Monoclinic ZrTiNi2 from first principles

The starting structure is that of NiTi (P2_1/m), with half of the Ti replaced by Zr in one ordered arrangement.

VASP relaxed the cell in PBEsol, with PBE PAW potentials (Ti_sv, Ni, Zr_sv), a 500 eV cutoff, Gaussian smearing of 0.1 eV. That geometry also served for r2SCAN (VASP).

Computing times, on virtual CPUs of a shared Intel Xeon server
Method | k-points | One run
PBEsol (VASP) | 12×9×7 | 2.7 min on 1 CPU
r2SCAN (VASP) | 12×9×7 | 5.2 min on 2 CPUs
One run is the wall time to compute the 4-atom cell from scratch, at fixed geometry with those k-points, plus any analysis of its bands, orbitals and charges, which differs between methods.

The properties listed below are for a state with no moment on Ni. The Fermi velocity is from interpolated bands, which at times puts it 10 to 20% too low. The density of states is a broadened average over interpolated bands, and can be 20% or more from the value at the Fermi level itself.

data_ZrTiNi2
_symmetry_space_group_name_H-M 'Pm'
_symmetry_Int_Tables_number 6
_cell_length_a 3.095
_cell_length_b 3.977
_cell_length_c 5.02
_cell_angle_alpha 90
_cell_angle_beta 106.65
_cell_angle_gamma 90
loop_
_atom_site_label
_atom_site_fract_x
_atom_site_fract_y
_atom_site_fract_z
Ti1 0.3679 0 0.227
Ni1 0.919 0.5 0.3277
Ni2 0.076 0 0.6579
Zr1 0.6371 0.5 0.7874

The machine-learned potential PET-OMat-S relaxes the crystal into a higher symmetry, or very nearly so.

Property | PBEsol | r2SCAN
Formation energy (eV/atom) | −0.407 | n/a
Volume per atom (Å³) | 14.80 | n/a
Density of states at E_F (states/eV per atom) | 0.77 | 0.61
Mean Fermi velocity (10⁵ m/s) | 2.3 | 2.7

It has no band gap in PBEsol, and the states at the Fermi level are mainly Ti d and Ni d.